CrI2O7 (Cmcm)

The starting structure is that of TiI2O7 (Cmc21), with Ti replaced by Cr.

VASP relaxed the atoms and the lattice in PBE+U, with PBE PAW potentials (O, Cr_pv, I), a 520 eV cutoff, Gaussian smearing of 0.05 eV, U = 3.7 eV on Cr d and 4×4×3 k-points along the computed cell's own vectors. r2SCAN was run once at that geometry, with no U, from the same starting spins. Its potential for Cr has the 3p shell in the core. The spins are collinear and spin–orbit coupling is left out, so no moment has an orbital part. An atom's moment is the part within a sphere round it, so the atoms' moments needn't add up to the cell's. In a test, such moments on V to Ni lay typically 0.2 to 0.4 μB from measured ordered moments. In a test, a search of spin orders like the one below ended with antiparallel spins for three in four known antiferromagnets, and with parallel ones for seven in eight ferromagnets.

Computing times, on virtual CPUs of a shared server
Method | k-points | Work | Runs | Total CPU time
PBE+U (VASP) | 4×4×3 | 1 cell of 20 atoms, relaxed | 5 | 62 min
r2SCAN (VASP) | 4×4×3 | 1 cell of 20 atoms, fixed geometry | 1 | 37 min
A total includes any relaxation, mostly from another method's geometry, and further runs for band edges, spin states, other properties or references, whose cells and meshes can differ.

The PBE+U formation energy is against the pure elements, each relaxed by the same method but with no U on Cr. It includes the fitted corrections of Wang et al. (2021) that the Materials Project uses: −0.687 eV for each O and −1.999 eV for each Cr. In a test on known compounds, such values lay typically 0.05 eV per atom from measured enthalpies, and over 0.18 in one case of ten. It doesn't show whether the crystal is stable against other compounds.

Property | Method and value
Net spin moment of the 20-atom cell | PBE+U gives 4.00 μB, r2SCAN gives 4.00 μB
Formation energy | PBE+U gives −1.135 eV/atom
Volume | PBE+U gives 15.58 Å³ per atom

In PBE+U the state given has antiparallel spins that don't cancel, and a gap at the computed k-points. Its spins started with sizes of 4 μB on Cr. The crystal was first relaxed from a start with parallel spins, and one other pattern of signs was then tried at that geometry. The first state is the one given. The other had antiparallel spins that cancel, and lay 376 meV per atom of Cr above it. An order that wasn't tried may lie lower. The relaxation kept the symmetry of the atoms and their starting spins. Any distortions of under 0.02 Å were then averaged out. The crystal started in the space group Cmc21 and ended in Cmcm.

The crystal is orthorhombic, Cmcm (No. 63), with a = 10.434 Å, b = 8.366 Å, c = 7.137 Å. These and the sites are of the conventional cell, and the computed one has 20 atoms.

Element | Site | Position | Spin moment in PBE+U (μB) | Spin moment in r2SCAN (μB)
O | 4c | 0, 0.0548, 1/4 | −0.36 | −0.27
O | 16h | 0.3671, 0.3309, 0.0491 | −0.02 | 0.00
O | 8g | 0.3242, 0.0045, 1/4 | 0.00 | 0.00
Cr | 4a | 0, 0, 0 | 2.41 | 2.22
I | 8g | 0.2510, 0.3111, 1/4 | 0.01 | 0.01